Relaxed structures: HfZrO4

In HfZrO4, every Hf atom was replaced by Ti, Ge or Nb. Each began in the structure of HfZrO4, and the atoms and the lattice relaxed within its symmetry.

TiZrO4 (P4/mmm), unstable to distortion according to a learned potential, relaxed in PBEsol (VASP):
{"group": "P4/mmm", "cell": {"a": 3.488, "c": 4.939}, "sites": [["O", "4i", 0, 0.5, 0.2596], ["Ti", "1d", 0.5, 0.5, 0.5], ["Zr", "1a", 0, 0, 0]]}

NbZrO4 (P4/mmm), unstable to distortion according to a learned potential, relaxed in PBEsol (VASP):
{"group": "P4/mmm", "cell": {"a": 3.553, "c": 4.971}, "sites": [["Nb", "1d", 0.5, 0.5, 0.5], ["O", "4i", 0, 0.5, 0.256], ["Zr", "1a", 0, 0, 0]]}

GeZrO4 (P4/mmm), held on the lattice of HfZrO4, relaxed in PBEsol (VASP):
{"group": "P4/mmm", "cell": {"a": 3.566, "c": 5.044}, "sites": [["Ge", "1d", 0.5, 0.5, 0.5], ["O", "4i", 0, 0.5, 0.2589], ["Zr", "1a", 0, 0, 0]]}
